Cd3HgS2Te2 (R3m)

Cd3HgS2Te2 was built from Cd3ZnS2Te2 (R3m; itself made from CdS by substitution) by replacing Zn by Hg.

r2SCAN: meta-GGA DFT (our DFT code), gave the structure
HSE06: hybrid DFT (VASP), at the r2SCAN geometry

Computing times, on virtual CPUs of a shared AMD EPYC server
Method | k-points | One run
r2SCAN (our DFT code) | 7×7×7 | 2 min on 1 CPU
SCAN (VASP) | 7×7×7 | not given
HSE06 (VASP) | 4×4×4 | not given
M08-SO (VASP) | 4×4×4 | not given
One run is the wall time to compute the 8-atom cell from scratch, at fixed geometry with those k-points, plus any analysis of its bands, orbitals and charges, which differs between methods.

Spin-orbit coupling is left out of the properties listed below, though the crystal holds Hg and Te. The formation energy's elemental references include the S8 molecule. For the thermal conductivity, force constants were fitted to randomly displaced supercells, with k-meshes of their own, for the phonons' Boltzmann equation with three-phonon, four-phonon and isotope scattering. The crystal is perfect, ordered and at its 0 K volume, and conduction and scattering by electrons are left out. With r2SCAN or PBEsol, half of about 90 measured crystals came within a fifth and nine in ten within a factor of 2, not counting the softest and most anharmonic, for which no value is given. Heat that tunnels between modes is added, by Wigner's formula. Where a gap was too narrow for Born charges, long-range dipole forces are left out, which in tests changed a value by up to about 10%. A random alloy can conduct several times less than an ordered one, and tens of times less if its masses differ widely.

data_Cd3HgS2Te2
_symmetry_space_group_name_H-M 'R3m'
_symmetry_Int_Tables_number 160
_cell_length_a 4.399
_cell_length_b 4.399
_cell_length_c 43.196
_cell_angle_alpha 90
_cell_angle_beta 90
_cell_angle_gamma 120
loop_
_atom_site_label
_atom_site_fract_x
_atom_site_fract_y
_atom_site_fract_z
S1 0 0 0.9321
S2 0 0 0.1909
Hg1 0 0 0.9914
Cd1 0 0 0.2501
Cd2 0 0 0.5083
Cd3 0 0 0.7498
Te1 0 0 0.4426
Te2 0 0 0.6846

Property | Method and value
Band gap (eV) | r2SCAN gives 0.10, HSE06 gives 0.51
Formation energy (eV/atom) | r2SCAN gives −0.537
Volume per atom (Å³) | r2SCAN gives 30.16
Mean lattice thermal conductivity at 300 K (W/(m K)) | r2SCAN gives 1.18

The r2SCAN gap is so narrow that the bands may be crossed or inverted. With a new fit of force constants to other supercells, with denser k-meshes, and a denser mesh of phonons, r2SCAN gives a mean lattice thermal conductivity at 300 K of 1.28 W/(m K). M08-SO typically makes a semiconductor's gap 1.7 eV too wide. The hybrid M08-SO in the program VASP disagrees on the band gap, giving 1.94 eV. The machine-learned potential PET-OMAD-S disagrees on the formation energy, giving −0.385 eV/atom.

At 0 K, r2SCAN finds no imaginary vibration at the zone centre, though the machine-learned potential PET-OMAD-S finds a vibration that is very soft or unstable.